Relaxed structures: Sc3SnC

One point defect at a time was put into Sc3SnC: Sn vacancy; Sc interstitial. The perfect cell has 35 atoms. Its lattice was held, and the atoms relaxed.

A neutral Sn vacancy in Sc3SnC (Pm-3m), 35-atom cell, relaxed in PBEsol (VASP):
{"group": "R-3", "cell": {"a": 16.779, "c": 7.767}, "sites": [["C", "3b", 0, 0, 0.5], ["C", "18f", 0.0475, 0.2377, 0.1663], ["Sc", "9e", 0, 0.5, 0], ["Sc", "18f", 0.0242, 0.1199, 0.3348], ["Sc", "18f", 0.0243, 0.62, 0.3314], ["Sc", "18f", 0.0725, 0.8557, 0.9993], ["Sn", "18f", 0.0476, 0.237, 0.6683]]}

A neutral Sc interstitial in Sc3SnC (Pm-3m), 35-atom cell, relaxed in PBEsol (VASP):
36
Lattice="4.4844 -4.4844 -4.4844 -4.4844 0 -8.9689 8.9689 4.4844 0" pbc="T T T"
C 2.254 -2.255 -11.405
Sc 6.712 -0.001 -11.2
C 6.71 2.256 -11.186
Sc -0.059 -2.285 -11.017
Sc 4.542 -2.253 -10.976
Sc 2.242 -2.262 -9.026
Sn 0.151 -0.145 -8.975
Sn 4.478 0.045 -8.967
Sn 8.969 0 -8.969
Sc 2.181 2.207 -8.968
Sn 4.312 4.272 -8.957
Sc 6.727 -2.222 -8.912
Sc 6.695 2.212 -8.949
Sc 4.427 -2.231 -6.962
C 2.236 -2.24 -6.769
Sc -2.234 -0.002 -6.825
Sc 0.01 -2.24 -6.745
Sc 2.242 0 -6.727
Sc 11.226 0.001 -6.737
C 2.248 2.24 -6.684
Sc 4.475 2.24 -6.708
C 6.727 2.242 -6.727
Sc 6.718 0.002 -6.628
C 6.715 -2.23 -6.533
Sc 5.634 -2.3 -4.487
Sc 2.303 -2.207 -4.485
Sc 7.82 -2.185 -4.482
Sn 0.007 -0.045 -4.486
Sn 4.334 0.145 -4.479
Sn 9.141 0.213 -4.496
Sc 6.758 2.272 -4.505
Sc 4.544 2.285 -2.437
Sc 6.725 -0.014 -2.346
C 6.743 2.229 -2.267
Sc 8.969 2.242 -2.242
Sc 2.244 0.014 -2.138
